CsYCoF6 (P21/m)

The starting structure is that of KBeHoF6 (P21/m), with Be replaced by Co, Ho replaced by Y, and K replaced by Cs.

VASP relaxed the atoms and the lattice in PBE+U, with PBE PAW potentials (F, Co, Y_sv, Cs_sv), a 520 eV cutoff, Gaussian smearing of 0.05 eV, U = 3.32 eV on Co d and 4×4×3 k-points along the computed cell's own vectors. r2SCAN was run once at that geometry, with no U, from the same starting spins. The spins are collinear and spin–orbit coupling is left out, so no moment has an orbital part. An atom's moment is the part within a sphere round it, so the atoms' moments needn't add up to the cell's. In a test, such moments on V to Ni lay typically 0.2 to 0.4 μB from measured ordered moments. In a test, a search of spin orders like the one below ended with antiparallel spins for three in four known antiferromagnets, and with parallel ones for seven in eight ferromagnets.

Computing times, on virtual CPUs of a shared server
Method | k-points | Work | Runs | Total CPU time
PBE+U (VASP) | 4×4×3 | 1 cell of 18 atoms, relaxed | 3 | 2.3 h
r2SCAN (VASP) | 4×4×3 | 1 cell of 18 atoms, fixed geometry | 1 | 99 min
A total includes any relaxation, mostly from another method's geometry, and further runs for band edges, spin states, other properties or references, whose cells and meshes can differ.

The PBE+U formation energy is against the pure elements, each relaxed by the same method but with no U on Co. It includes the fitted corrections of Wang et al. (2021) that the Materials Project uses: −0.462 eV for each F and −1.638 eV for each Co. In a test on known compounds, such values lay typically 0.05 eV per atom from measured enthalpies, and over 0.18 in one case of ten. It doesn't show whether the crystal is stable against other compounds.

The crystal is monoclinic, P21/m (No. 11), with a = 6.985 Å, b = 6.157 Å, c = 7.730 Å, β = 114.2°. These and the sites are of the conventional cell, and the computed one has 18 atoms.

Element | Site | Position | Spin moment in PBE+U (μB) | Spin moment in r2SCAN (μB)
F | 2e | 0.4776, 3/4, 0.2265 | 0.04 | 0.05
F | 4f | 0.2694, 0.0080, 0.3805 | 0.04 | 0.05
F | 4f | 0.1577, 0.0005, 0.9621 | 0.00 | 0.00
F | 2e | 0.0464, 1/4, 0.6223 | 0.04 | 0.05
Co | 2e | 0.2691, 1/4, 0.5393 | 2.76 | 2.72
Y | 2e | 0.1072, 3/4, 0.1622 | 0.02 | 0.02
Cs | 2e | 0.5715, 1/4, 0.2020 | 0.00 | 0.00

Net spin moment of the 18-atom cell: PBE+U gives 6.00 μB, r2SCAN gives 6.00 μB
Formation energy: PBE+U gives −3.442 eV/atom
Volume: PBE+U gives 16.85 Å³ per atom

In PBE+U the state given has parallel spins, and a gap at the computed k-points. Its spins started with sizes of 4 μB on Co. The crystal was first relaxed from a start with parallel spins, and one other pattern of signs was then tried at that geometry. The first state is the one given. The other had antiparallel spins that cancel, and lay within 1 meV per atom of Co of it, above or below. So small a difference leaves the true order open. The relaxation kept the symmetry of the atoms and their starting spins. Any distortions of under 0.02 Å were then averaged out.